Relaxed structures: Rb2Sb2SSe3

In Rb2Sb2SSe3, one Se atom in 12 (site 2 of 3) was replaced by Cl, Br or Bi. All runs used one cell of 32 atoms, in which the atoms and the lattice relaxed.

Rb2Sb2SSe3 (P1), relaxed in HSE06:
32
Lattice="-7.5601 6.9981 -0.0737 9.1831 2.7353 -6.1201 -1.4764 -1.3972 -12.37" pbc="T T T"
Rb 0.138 8.308 -18.538
Se 4.698 4.374 -15.645
Sb 4.497 1.828 -15.484
Rb 1.271 4.855 -15.381
Se 1.992 1.396 -15.237
Se -2.225 1.995 -12.67
Se 4.625 1.962 -12.619
Rb -2.194 5.54 -12.367
Sb 1.403 8.477 -12.358
Sb 2.113 1.511 -12.335
Rb 4.657 5.507 -12.317
S -5.604 6.112 -12.191
S 1.247 6.08 -12.14
Se 2.365 1.606 -9.475
Se 1.656 8.571 -9.497
Sb -5.396 6.059 -9.386
Sb 1.455 6.026 -9.336
Rb -1.061 2.087 -9.21
Rb 5.79 2.055 -9.159
Se -7.9 5.626 -9.14
Se -1.05 5.594 -9.089
Se -5.267 6.192 -6.522
Se 1.584 6.16 -6.471
Sb -0.929 5.709 -6.187
Rb 2.324 2.739 -6.146
Sb 5.921 5.676 -6.136
S -1.086 3.312 -5.969
S 5.765 3.279 -5.919
Se -0.676 5.803 -3.326
Sb -0.877 3.258 -3.165
Rb -4.103 6.285 -3.062
Se -3.382 2.826 -2.918

Bi substituting for Se (site 2 of 3) in Rb2Sb2SSe3 (P1), 1 in 12, spin-polarized, relaxed in HSE06:
32
Lattice="-7.7297 6.9751 0.0091 9.3835 2.6379 -6.2459 -1.4131 -1.4432 -12.5274" pbc="T T T"
Se 4.77 4.237 -15.971
Sb 4.643 1.685 -15.742
Se 2.17 1.248 -15.502
Rb 1.355 4.713 -15.513
Se 4.802 1.851 -12.894
Se -2.243 1.932 -12.85
Sb 2.311 1.408 -12.493
Rb -2.14 5.431 -12.49
Rb 4.799 5.404 -12.54
Rb -9.116 5.525 -12.477
Sb 1.531 8.292 -12.414
S 1.378 5.888 -12.215
S -5.624 5.991 -12.209
Bi 2.491 1.907 -9.583
Se 1.821 8.389 -9.587
Sb 1.507 5.843 -9.387
Sb -5.563 5.997 -9.43
Rb 6.219 1.991 -9.336
Rb -1.27 1.994 -9.212
Se -1.016 5.506 -9.182
Se -8.066 5.579 -9.144
Se -5.367 6.147 -6.511
Se 1.596 6.076 -6.533
Sb 6.033 5.517 -6.311
Sb -0.923 5.638 -6.245
S 5.926 3.134 -6.119
Rb 2.321 2.709 -6.024
S -1.092 3.246 -6.015
Se -0.694 5.78 -3.385
Sb -0.917 3.235 -3.179
Se -3.419 2.797 -3.005
Rb -4.145 6.199 -3.018

Bi substituting for Se (site 2 of 3) in Rb2Sb2SSe3 (P1), 1 in 12, spin-polarized, relaxed in PBEsol:
32
Lattice="-7.4418 6.7592 0.0003 9.1136 2.6523 -6.2047 -1.363 -1.3856 -12.4027" pbc="T T T"
Rb 0.326 8.011 -18.575
Se 4.685 4.247 -15.844
Sb 4.598 1.685 -15.66
Rb 1.366 4.65 -15.387
Se 2.098 1.274 -15.29
Se 4.878 1.873 -12.802
Se -2.149 1.9 -12.723
Rb 4.684 5.336 -12.461
Sb 2.373 1.467 -12.384
Rb -2.029 5.29 -12.364
Sb 1.49 8.154 -12.327
S 1.361 5.726 -12.127
S -5.388 5.843 -12.111
Bi 2.432 2.097 -9.485
Se 1.858 8.244 -9.518
Rb 6.034 1.957 -9.273
Sb 1.554 5.664 -9.344
Sb -5.323 5.947 -9.33
Rb -1.176 1.938 -9.111
Se -0.99 5.348 -9.101
Se -7.828 5.389 -9.055
Se -5.12 6.028 -6.453
Se 1.673 5.953 -6.486
Sb 5.795 5.462 -6.298
Sb -0.871 5.549 -6.222
S 5.682 3.053 -6.068
S -1.083 3.145 -5.963
Rb 2.233 2.66 -5.929
Se -0.619 5.692 -3.351
Sb -0.86 3.133 -3.172
Se -3.381 2.669 -2.986
Rb -3.955 6.021 -2.975

Bi substituting for Se (site 2 of 3) in Rb2Sb2SSe3 (P1), 1 in 12, spin-polarized, relaxed in r2SCAN:
32
Lattice="-7.6013 6.893 0.0056 9.2755 2.6632 -6.2536 -1.3887 -1.4188 -12.5145" pbc="T T T"
Rb 0.295 8.122 -18.719
Se 4.736 4.265 -15.972
Sb 4.641 1.699 -15.772
Se 2.161 1.25 -15.474
Rb 1.362 4.684 -15.494
Se 4.85 1.87 -12.897
Se -2.189 1.92 -12.832
Rb 4.754 5.389 -12.56
Sb 2.344 1.453 -12.488
Rb -2.087 5.384 -12.479
Sb 1.533 8.281 -12.431
S -5.519 5.95 -12.217
S 1.373 5.866 -12.22
Bi 2.466 1.972 -9.561
Se 1.845 8.386 -9.578
Rb 6.134 1.989 -9.37
Sb 1.557 5.823 -9.389
Sb -5.428 5.957 -9.417
Rb -1.227 1.971 -9.208
Se -0.978 5.455 -9.182
Se -7.941 5.492 -9.136
Se 1.639 6.047 -6.517
Se -5.235 6.102 -6.496
Sb 5.936 5.532 -6.338
Sb -0.902 5.63 -6.26
S 5.805 3.134 -6.14
Rb 2.274 2.694 -6
S -1.097 3.227 -6.027
Se -0.658 5.754 -3.374
Sb -0.88 3.196 -3.192
Se -3.394 2.743 -3.018
Rb -4.058 6.126 -2.997
